Cubic Hf6AlGaN from first principles

Hf6AlGaN was built from Hf6In2N (Fm-3m) by replacing 50% of the In by Ga in an ordered pattern, then replacing In by Al.

How was it computed?
VASP relaxed the cell in r2SCAN, with PBE PAW potentials (N, Al, Ga_d, Hf_pv), a 520 eV cutoff, Gaussian smearing of 0.1 eV. That geometry also served for the hybrid HSE06 (VASP). A copy was also relaxed with the machine-learned potential PET-OMat-S.

Computing times, on virtual CPUs of a shared Intel Xeon server
Method | k-points | One run
r2SCAN (VASP) | 6×6×6 | 3.8 min on 1 CPU
LAK (VASP) | 6×6×6 | 8.1 min on 1 CPU
MVS (VASP) | 6×6×6 | 4.1 min on 1 CPU
HSE06 (VASP) | 6×6×6 | 20 min on 16 CPUs
PET-OMat-S | n/a | under 1 s on 1 CPU
One run is the wall time to compute the 9-atom cell from scratch, at fixed geometry with those k-points, plus any analysis of its bands, orbitals and charges, which differs between methods. HSE06 (VASP) takes its exact exchange from every second k-point along each axis.

HSE06 tends to make a metal's bands too wide and its moments too large, so a GGA is often nearer to measurement. The density of states is a broadened average over interpolated bands, and can be 20% or more from the value at the Fermi level itself.

What does the calculation predict?
Property | r2SCAN | HSE06 | PET-OMat-S
Formation energy (eV/atom) | −0.615 | n/a | −0.583
Volume per atom (Å³) | 18.31 | n/a | 18.56
Bulk modulus (GPa) | n/a | n/a | 132
Density of states at E_F (states/eV per atom) | 0.83 | 0.62 | n/a

It has no band gap in r2SCAN, and the states at the Fermi level are mainly Hf d. It has none in HSE06 either.

What is known of its stability?
At 0 K, PET-OMat-S finds no imaginary vibration in a supercell of 72 atoms.

Where are the atoms?
The crystal is cubic (F-43m). Its primitive cell in POSCAR format:
Hf6AlGaN
1.0
0 4.3518 4.3518
4.3518 0 4.3518
4.3518 4.3518 0
N Ga Al Hf
1 1 1 6
Direct
0 0 0
0.25 0.25 0.25
0.75 0.75 0.75
0.7449 0.2551 0.2551
0.2551 0.7449 0.7449
0.2551 0.7449 0.2551
0.7449 0.2551 0.7449
0.2551 0.2551 0.7449
0.7449 0.7449 0.2551